Computed properties of Na3NbO8 (I-42m)

This crystal was modelled from Rb3NbO8 (I-42m) by replacing Rb by Na.

VASP relaxed the cell in PBE, with PBE PAW potentials (O, Na_pv, Nb_sv), a 520 eV cutoff, Gaussian smearing of 0.02 eV. That geometry also served for the hybrid HSE06@PBE (GPAW) and WC (GPAW). A copy was also relaxed with the machine-learned potential SevenNet-l3i5.

Computing times, on virtual CPUs of a shared server
Method | k-points | One run
PBE (VASP) | 5×5×5 | not given
WC (GPAW) | 5×5×5 | 2.9 min on 2 CPUs
HSE06@PBE (GPAW) | 3×3×3 | 2.2 min on 4 CPUs
SevenNet-l3i5 | n/a | under 1 s on 1 CPU
One run is the wall time to compute the 12-atom cell from scratch, at fixed geometry with those k-points, plus any analysis of its bands, orbitals and charges, which differs between methods.

A machine-learned potential finds that this structure, once disturbed, distorts and gains at least 8 meV per atom. The HSE06@PBE k-mesh misses a band edge, which was reached by a step of 0.16 eV along the PBE bands.

{"space_group": "I-42m (No. 121)", "abc_angstrom": [6.229, 6.229, 8.07], "angles": [90, 90, 90], "sites": [["O", "8i", 0.1589, 0.1589, 0.1828], ["O", "8i", 0.2322, 0.2322, 0.0141], ["Na", "2b", 0, 0, 0.5], ["Na", "4d", 0, 0.5, 0.25], ["Nb", "2a", 0, 0, 0]]}

Na has 4 O at 2.36 to 2.41 Å; Nb has 8 O at 2.03 to 2.05 Å.

Property | Method and value
Band gap (eV) | PBE gives 2.77, HSE06@PBE gives 5.07, WC gives 2.76
Formation energy (eV/atom) | PBE gives −1.368, SevenNet-l3i5 gives −1.286
Volume per atom (Å³) | PBE gives 13.05, SevenNet-l3i5 gives 13.60
Harmonic-mean electron mass (m_e) | PBE gives 1.640, WC gives 2.405

In PBE the gap is direct; the valence edge is mainly O p. In GPAW, PBE gives a harmonic-mean electron mass of 2.432 m_e.

At 0 K, SevenNet-l3i5 finds it unstable, with imaginary vibration at the zone centre (down to 51i cm⁻¹).